Computed properties of Zr8AlIn3 (Imm2)

This crystal was built from Zr2In (P63/mmc) by replacing 25% of the In by Al in an ordered pattern.

We optimised the atoms and lattice with plane-wave r2SCAN in our DFT code, keeping the symmetry. For comparison we relaxed it with PBEsol (our DFT code), the machine-learned potential MACE-MPA-0 and N12 (VASP).

Computing times, on virtual CPUs of a shared Intel Xeon server
Method | k-points | One run
r2SCAN (our DFT code) | 6×6×6 | 4.1 min on 2 CPUs
PBEsol (our DFT code) | 6×6×6 | 8.8 min on 1 CPU
N12 (VASP) | 6×6×6 | not given
r2SCAN+SOC (our DFT code) | 6×6×6 | 6.4 min on 4 CPUs
MACE-MPA-0 | n/a | 1 s on 1 CPU
One run is the wall time to compute the 12-atom cell from scratch, at fixed geometry with those k-points, plus any analysis of its bands, orbitals and charges, which differs between methods.

N12 is a nonseparable gradient functional of the Minnesota family, fitted to molecules and solids. The density of states is a broadened average over interpolated bands, and can be 20% or more from the value at the Fermi level itself.

data_Zr8AlIn3
_symmetry_space_group_name_H-M 'Imm2'
_symmetry_Int_Tables_number 44
_cell_length_a 5.023
_cell_length_b 12.047
_cell_length_c 8.698
_cell_angle_alpha 90
_cell_angle_beta 90
_cell_angle_gamma 90
loop_
_atom_site_label
_atom_site_fract_x
_atom_site_fract_y
_atom_site_fract_z
Zr1 0 0.3769 0.9966
Zr2 0 0.1226 0.0041
Zr3 0 0.2449 0.3338
Zr4 0.5 0 0.1721
Zr5 0 0 0.6596
Al1 0 0 0.3312
In1 0 0.5 0.3342
In2 0 0.249 0.667

At 0 K, PBEsol finds no imaginary vibration at the zone centre. Its r2SCAN energy of mixing from Zr2In and Zr2Al in the P63/mmc structure is +3 meV/atom.

Property | r2SCAN | PBEsol | MACE-MPA-0 | N12
Formation energy (eV/atom) | −0.359 | −0.322 | −0.286 | −0.311
Volume per atom (Å³) | 21.93 | 21.21 | 21.88 | 21.48
Bulk modulus (GPa) | 105 | 109 | 101 | n/a
Density of states within 0.4 eV of E_F (states/eV per atom) | 0.92 | 0.99 | n/a | 1.00
Shear modulus (GPa) | 52 | 51 | 49 | n/a
Debye temperature from elasticity (K) | 323 | 321 | 314 | n/a

It has no band gap in r2SCAN, and the states at the Fermi level are mainly Zr d.